Relaxed structures: InGa3Al2N6

One point defect at a time was put into InGa3Al2N6: Al vacancy (site 1 of 2); H interstitial. The perfect cell has 36 atoms. Its lattice was held, and the atoms relaxed.

A neutral Al vacancy (site 1 of 2) in InGa3Al2N6 (P3m1), 36-atom cell, spin-polarized, relaxed in PBE (VASP):
{"group": "P31m", "cell": {"a": 5.617, "c": 15.887}, "sites": [["Al", "2b", "1/3", "2/3", 0.8445], ["Al", "3c", 0, 0.3372, 0.9979], ["Ga", "1a", 0, 0, 0.157], ["Ga", "2b", "1/3", "2/3", 0.1587], ["Ga", "3c", 0, 0.3315, 0.3219], ["Ga", "3c", 0, 0.3373, 0.6819], ["In", "1a", 0, 0, 0.5065], ["In", "2b", "1/3", "2/3", 0.5017], ["N", "1a", 0, 0, 0.2814], ["N", "1a", 0, 0, 0.6444], ["N", "1a", 0, 0, 0.9763], ["N", "2b", "1/3", "2/3", 0.283], ["N", "2b", "1/3", "2/3", 0.6371], ["N", "2b", "1/3", "2/3", 0.9635], ["N", "3c", 0, 0.3295, 0.4443], ["N", "3c", 0, 0.3351, 0.1185], ["N", "3c", 0, 0.3947, 0.8007]]}

A neutral H interstitial in InGa3Al2N6 (P3m1), 36-atom cell, spin-polarized, relaxed in PBE (VASP):
37
Lattice="0 -5.6171 0 -4.8645 -2.8085 0 0 0 -15.8867" pbc="T T T"
N -1.623 -6.502 -14.014
N -3.244 -3.692 -14.014
N -0.001 -3.693 -13.989
Ga -3.232 -5.557 -13.386
Ga -0.002 -5.58 -13.386
Ga -1.636 -2.749 -13.389
N -3.242 -5.551 -11.413
N -0.012 -5.575 -11.413
N -1.656 -2.738 -11.41
Ga -0.036 -3.673 -10.919
Ga -1.628 -6.49 -10.754
Ga -3.257 -3.695 -10.754
H -3.766 -7.142 -9.173
N -4.646 -6.631 -8.955
N -3.201 -3.657 -8.788
N -1.633 -0.944 -8.789
In -3.181 -5.499 -7.766
In -1.521 -2.818 -7.823
In -0.029 -0.04 -7.764
N -4.84 -8.387 -5.583
N -3.22 -5.581 -5.585
N -1.6 -2.77 -5.595
Ga -4.847 -6.512 -4.974
Ga -1.6 -6.52 -4.966
Ga -3.216 -3.704 -4.966
N -4.851 -6.51 -2.996
N -1.608 -6.509 -2.988
N -3.23 -3.702 -2.988
Al -4.852 -8.379 -2.454
Al -3.233 -5.575 -2.454
Al -1.607 -2.766 -2.455
N -4.858 -8.375 -0.56
N -3.239 -5.571 -0.56
N -1.612 -2.762 -0.561
Al -4.859 -6.505 -0.007
Al -1.616 -6.505 -0.023
Al -3.237 -3.697 -0.023
